Relaxed structures: Ta4Ru5Zn

One point defect at a time was put into Ta4Ru5Zn: Zn vacancy; Ta vacancy (8-fold site); H interstitial. The perfect cell has 40 atoms. Its lattice was held, and the atoms relaxed.

Ta4Ru5Zn (P4/mmm), relaxed in PBEsol:
{"group": "P4/mmm", "cell": {"a": 3.149, "c": 15.181}, "sites": [["Ru", "1c", 0.5, 0.5, 0], ["Ru", "2h", 0.5, 0.5, 0.2035], ["Ru", "2h", 0.5, 0.5, 0.4025], ["Ta", "2g", 0, 0, 0.102], ["Ta", "2g", 0, 0, 0.3108], ["Zn", "1b", 0, 0, 0.5]]}

A neutral Zn vacancy in Ta4Ru5Zn (P4/mmm), 40-atom cell, relaxed in r2SCAN:
{"group": "I4/mmm", "cell": {"a": 6.314, "c": 30.636}, "sites": [["Ru", "8f", 0.25, 0.25, 0.25], ["Ru", "16m", 0.2493, 0.2493, 0.1475], ["Ru", "16m", 0.2499, 0.2499, 0.4519], ["Ta", "4e", 0, 0, 0.0916], ["Ta", "4e", 0, 0, 0.1983], ["Ta", "4e", 0, 0, 0.3018], ["Ta", "4e", 0, 0, 0.4075], ["Ta", "8g", 0, 0.5, 0.0928], ["Ta", "8g", 0, 0.5, 0.1985], ["Zn", "2b", 0, 0, 0.5], ["Zn", "4c", 0, 0.5, 0]]}

A neutral Zn vacancy in Ta4Ru5Zn (P4/mmm), 40-atom cell, relaxed in PBEsol:
{"group": "I4/mmm", "cell": {"a": 6.297, "c": 30.362}, "sites": [["Ru", "8f", 0.25, 0.25, 0.25], ["Ru", "16m", 0.2492, 0.2492, 0.1476], ["Ru", "16m", 0.2495, 0.2495, 0.0477], ["Ta", "4e", 0, 0, 0.0918], ["Ta", "4e", 0, 0, 0.1983], ["Ta", "4e", 0, 0, 0.3019], ["Ta", "4e", 0, 0, 0.4073], ["Ta", "8g", 0, 0.5, 0.093], ["Ta", "8g", 0, 0.5, 0.1983], ["Zn", "2b", 0, 0, 0.5], ["Zn", "4c", 0, 0.5, 0]]}

A neutral Ta vacancy (8-fold site) in Ta4Ru5Zn (P4/mmm), 40-atom cell, relaxed in r2SCAN:
{"group": "I4mm", "cell": {"a": 6.314, "c": 30.636}, "sites": [["Ru", "8c", 0.2486, 0.2486, 0.8986], ["Ru", "8c", 0.249, 0.249, 0.0009], ["Ru", "8c", 0.2493, 0.2493, 0.2002], ["Ru", "8c", 0.2497, 0.2497, 0.2992], ["Ru", "8c", 0.2498, 0.2498, 0.1009], ["Ta", "2a", 0, 0, 0.1526], ["Ta", "2a", 0, 0, 0.3449], ["Ta", "2a", 0, 0, 0.4507], ["Ta", "2a", 0, 0, 0.5517], ["Ta", "2a", 0, 0, 0.6542], ["Ta", "2a", 0, 0, 0.8446], ["Ta", "2a", 0, 0, 0.9518], ["Ta", "4b", 0, 0.5, 0.0515], ["Ta", "4b", 0, 0.5, 0.1547], ["Ta", "4b", 0, 0.5, 0.3447], ["Ta", "4b", 0, 0.5, 0.4502], ["Zn", "2a", 0, 0, 0.2492], ["Zn", "2a", 0, 0, 0.7492], ["Zn", "4b", 0, 0.5, 0.2495]]}

A neutral Ta vacancy (8-fold site) in Ta4Ru5Zn (P4/mmm), 40-atom cell, relaxed in PBEsol:
{"group": "I4mm", "cell": {"a": 6.297, "c": 30.362}, "sites": [["Ru", "8c", 0.2483, 0.2483, 0.0009], ["Ru", "8c", 0.2483, 0.2483, 0.8987], ["Ru", "8c", 0.2488, 0.2488, 0.1007], ["Ru", "8c", 0.2492, 0.2492, 0.2005], ["Ru", "8c", 0.2497, 0.2497, 0.299], ["Ta", "2a", 0, 0, 0.1526], ["Ta", "2a", 0, 0, 0.3451], ["Ta", "2a", 0, 0, 0.4507], ["Ta", "2a", 0, 0, 0.5518], ["Ta", "2a", 0, 0, 0.6541], ["Ta", "2a", 0, 0, 0.8446], ["Ta", "2a", 0, 0, 0.9517], ["Ta", "4b", 0, 0.5, 0.0514], ["Ta", "4b", 0, 0.5, 0.1546], ["Ta", "4b", 0, 0.5, 0.3448], ["Ta", "4b", 0, 0.5, 0.45], ["Zn", "2a", 0, 0, 0.2493], ["Zn", "2a", 0, 0, 0.7492], ["Zn", "4b", 0, 0.5, 0.2495]]}

A neutral H interstitial in Ta4Ru5Zn (P4/mmm), 40-atom cell, relaxed in r2SCAN:
{"group": "Imm2", "cell": {"a": 6.314, "b": 6.314, "c": 30.636}, "sites": [["H", "2b", 0, 0.5, 0.6025], ["Ru", "4c", 0.2176, 0, 0.1017], ["Ru", "4c", 0.2389, 0, 0.0008], ["Ru", "4c", 0.2452, 0, 0.5], ["Ru", "4c", 0.2467, 0, 0.7021], ["Ru", "4c", 0.2489, 0, 0.3987], ["Ru", "4c", 0.2489, 0, 0.8989], ["Ru", "4c", 0.2496, 0, 0.7998], ["Ru", "4c", 0.2496, 0, 0.2017], ["Ru", "4c", 0.2499, 0.5, 0.1027], ["Ru", "4c", 0.2499, 0, 0.2997], ["Ta", "4d", 0, 0.2499, 0.8448], ["Ta", "4d", 0, 0.25, 0.3453], ["Ta", "4d", 0, 0.2512, 0.9491], ["Ta", "4d", 0, 0.2515, 0.655], ["Ta", "4d", 0, 0.2516, 0.1574], ["Ta", "4d", 0, 0.2521, 0.4507], ["Ta", "4d", 0, 0.2578, 0.5523], ["Ta", "4d", 0, 0.2579, 0.0511], ["Zn", "4d", 0, 0.2509, 0.7503], ["Zn", "4d", 0, 0.2511, 0.2508]]}

A neutral H interstitial in Ta4Ru5Zn (P4/mmm), 40-atom cell, relaxed in PBEsol:
{"group": "Imm2", "cell": {"a": 6.297, "b": 6.297, "c": 30.362}, "sites": [["H", "2a", 0, 0, 0.6026], ["Ru", "4c", 0.217, 0.5, 0.1017], ["Ru", "4c", 0.2378, 0.5, 0.0008], ["Ru", "4c", 0.2443, 0.5, 0.4999], ["Ru", "4c", 0.2466, 0.5, 0.7024], ["Ru", "4c", 0.248, 0.5, 0.3989], ["Ru", "4c", 0.2485, 0.5, 0.899], ["Ru", "4c", 0.2493, 0.5, 0.2019], ["Ru", "4c", 0.2495, 0.5, 0.7996], ["Ru", "4c", 0.2496, 0.5, 0.6025], ["Ru", "4c", 0.2498, 0.5, 0.2995], ["Ta", "4d", 0, 0.241, 0.051], ["Ta", "4d", 0, 0.2425, 0.5523], ["Ta", "4d", 0, 0.2469, 0.4506], ["Ta", "4d", 0, 0.2477, 0.1575], ["Ta", "4d", 0, 0.2482, 0.6549], ["Ta", "4d", 0, 0.2482, 0.9489], ["Ta", "4d", 0, 0.2498, 0.3454], ["Ta", "4d", 0, 0.25, 0.8449], ["Zn", "4d", 0, 0.2489, 0.7503], ["Zn", "4d", 0, 0.249, 0.2508]]}
